Relaxed structures: MgSnN2

In MgSnN2, every Mg atom was replaced by Ca or Ba. Each began in the structure of MgSnN2, and the atoms and the lattice relaxed within its symmetry.

MgSnN2 (I-42d), relaxed in HSE06:
{"group": "I-42d", "cell": {"a": 4.821, "c": 9.539}, "sites": [["Mg", "4a", 0, 0, 0], ["N", "8d", 0.2441, 0.75, 0.625], ["Sn", "4b", 0, 0, 0.5]]}

CaSnN2 (I-42d), relaxed in PBEsol:
{"group": "I-42d", "cell": {"a": 5.642, "c": 7.817}, "sites": [["Ca", "4a", 0, 0, 0], ["N", "8d", 0.2065, 0.75, 0.625], ["Sn", "4b", 0, 0, 0.5]]}
